Relaxed structures: MgZnSSe

Biaxial strain was applied to MgZnSSe in the (001) plane. Positive strain is tensile. The atoms and the rest of the lattice relaxed, so that the only stress is the imposed one.

MgZnSSe (P-4m2), relaxed in r2SCAN:
{"group": "P-4m2", "cell": {"a": 4.001, "c": 11.362}, "sites": [["Mg", "1a", 0, 0, 0], ["Mg", "1d", 0, 0, 0.5], ["S", "2g", 0, 0.5, 0.624], ["Se", "2g", 0, 0.5, 0.1385], ["Zn", "2f", 0.5, 0.5, 0.2637]]}

MgZnSSe (P-4m2), relaxed in PBEsol:
{"group": "P-4m2", "cell": {"a": 3.981, "c": 11.342}, "sites": [["Mg", "1a", 0, 0, 0], ["Mg", "1d", 0, 0, 0.5], ["S", "2g", 0, 0.5, 0.6248], ["Se", "2g", 0, 0.5, 0.1396], ["Zn", "2f", 0.5, 0.5, 0.2641]]}

MgZnSSe (P-4m2), relaxed in r2SCAN+D4:
{"group": "P-4m2", "cell": {"a": 3.987, "c": 11.322}, "sites": [["Mg", "1a", 0, 0, 0], ["Mg", "1d", 0, 0, 0.5], ["S", "2g", 0, 0.5, 0.6239], ["Se", "2g", 0, 0.5, 0.1385], ["Zn", "2f", 0.5, 0.5, 0.2639]]}

MgZnSSe (P-4m2), +1% biaxial strain in the (001) plane, relaxed in r2SCAN:
{"group": "P-4m2", "cell": {"a": 4.041, "c": 11.217}, "sites": [["Mg", "1a", 0, 0, 0], ["Mg", "1d", 0, 0, 0.5], ["S", "2g", 0, 0.5, 0.6237], ["Se", "2g", 0, 0.5, 0.1387], ["Zn", "2f", 0.5, 0.5, 0.2641]]}

MgZnSSe (P-4m2), +1% biaxial strain in the (001) plane, relaxed in PBEsol:
{"group": "P-4m2", "cell": {"a": 4.021, "c": 11.195}, "sites": [["Mg", "1a", 0, 0, 0], ["Mg", "1d", 0, 0, 0.5], ["S", "2g", 0, 0.5, 0.6246], ["Se", "2g", 0, 0.5, 0.1398], ["Zn", "2f", 0.5, 0.5, 0.2644]]}

MgZnSSe (P-4m2), +1% biaxial strain in the (001) plane, relaxed in r2SCAN+D4:
{"group": "P-4m2", "cell": {"a": 4.027, "c": 11.175}, "sites": [["Mg", "1a", 0, 0, 0], ["Mg", "1d", 0, 0, 0.5], ["S", "2g", 0, 0.5, 0.6236], ["Se", "2g", 0, 0.5, 0.1387], ["Zn", "2f", 0.5, 0.5, 0.2642]]}

MgZnSSe (P-4m2), +2% biaxial strain in the (001) plane, relaxed in r2SCAN:
{"group": "P-4m2", "cell": {"a": 4.081, "c": 11.067}, "sites": [["Mg", "1a", 0, 0, 0], ["Mg", "1d", 0, 0, 0.5], ["S", "2g", 0, 0.5, 0.6235], ["Se", "2g", 0, 0.5, 0.1389], ["Zn", "2f", 0.5, 0.5, 0.2644]]}

MgZnSSe (P-4m2), +2% biaxial strain in the (001) plane, relaxed in PBEsol:
{"group": "P-4m2", "cell": {"a": 4.061, "c": 11.042}, "sites": [["Mg", "1a", 0, 0, 0], ["Mg", "1d", 0, 0, 0.5], ["S", "2g", 0, 0.5, 0.6243], ["Se", "2g", 0, 0.5, 0.1401], ["Zn", "2f", 0.5, 0.5, 0.2648]]}

MgZnSSe (P-4m2), +2% biaxial strain in the (001) plane, relaxed in r2SCAN+D4:
{"group": "P-4m2", "cell": {"a": 4.067, "c": 11.024}, "sites": [["Mg", "1a", 0, 0, 0], ["Mg", "1d", 0, 0, 0.5], ["S", "2g", 0, 0.5, 0.6233], ["Se", "2g", 0, 0.5, 0.139], ["Zn", "2f", 0.5, 0.5, 0.2646]]}

MgZnSSe (P-4m2), +3% biaxial strain in the (001) plane, relaxed in r2SCAN:
{"group": "P-4m2", "cell": {"a": 4.121, "c": 10.913}, "sites": [["Mg", "1a", 0, 0, 0], ["Mg", "1d", 0, 0, 0.5], ["S", "2g", 0, 0.5, 0.6231], ["Se", "2g", 0, 0.5, 0.1392], ["Zn", "2f", 0.5, 0.5, 0.2648]]}

MgZnSSe (P-4m2), +3% biaxial strain in the (001) plane, relaxed in PBEsol:
{"group": "P-4m2", "cell": {"a": 4.1, "c": 10.885}, "sites": [["Mg", "1a", 0, 0, 0], ["Mg", "1d", 0, 0, 0.5], ["S", "2g", 0, 0.5, 0.624], ["Se", "2g", 0, 0.5, 0.1403], ["Zn", "2f", 0.5, 0.5, 0.2652]]}

MgZnSSe (P-4m2), +3% biaxial strain in the (001) plane, relaxed in r2SCAN+D4:
{"group": "P-4m2", "cell": {"a": 4.107, "c": 10.867}, "sites": [["Mg", "1a", 0, 0, 0], ["Mg", "1d", 0, 0, 0.5], ["S", "2g", 0, 0.5, 0.623], ["Se", "2g", 0, 0.5, 0.1392], ["Zn", "2f", 0.5, 0.5, 0.265]]}

MgZnSSe (P-4m2), +3% biaxial strain in the (001) plane, other dimensions held, relaxed in r2SCAN:
{"group": "P-4m2", "cell": {"a": 4.121, "c": 11.362}, "sites": [["Mg", "1a", 0, 0, 0], ["Mg", "1d", 0, 0, 0.5], ["S", "2g", 0, 0.5, 0.6238], ["Se", "2g", 0, 0.5, 0.1389], ["Zn", "2f", 0.5, 0.5, 0.2638]]}

MgZnSSe (P-4m2), +3% biaxial strain in the (001) plane, other dimensions held, relaxed in PBEsol:
{"group": "P-4m2", "cell": {"a": 4.1, "c": 11.342}, "sites": [["Mg", "1a", 0, 0, 0], ["Mg", "1d", 0, 0, 0.5], ["S", "2g", 0, 0.5, 0.6247], ["Se", "2g", 0, 0.5, 0.14], ["Zn", "2f", 0.5, 0.5, 0.2642]]}

MgZnSSe (P-4m2), +3% biaxial strain in the (001) plane, other dimensions held, relaxed in r2SCAN+D4:
{"group": "P-4m2", "cell": {"a": 4.107, "c": 11.322}, "sites": [["Mg", "1a", 0, 0, 0], ["Mg", "1d", 0, 0, 0.5], ["S", "2g", 0, 0.5, 0.6237], ["Se", "2g", 0, 0.5, 0.1389], ["Zn", "2f", 0.5, 0.5, 0.264]]}
